Relaxed structures: Gd4BiSbS4

In Gd4BiSbS4, every Gd atom was replaced by Y, La or Lu. Each began in the structure of Gd4BiSbS4, and the atoms and the lattice relaxed within its symmetry.

Lu4BiSbS4 (P4/mmm), held on the lattice of Gd4BiSbS4, relaxed in PBEsol:
{"group": "P4/mmm", "cell": {"a": 4.392, "c": 13.679}, "sites": [["Bi", "1d", 0.5, 0.5, 0.5], ["Lu", "2g", 0, 0, 0.3471], ["Lu", "2h", 0.5, 0.5, 0.1427], ["S", "4i", 0, 0.5, 0.2458], ["Sb", "1a", 0, 0, 0]]}
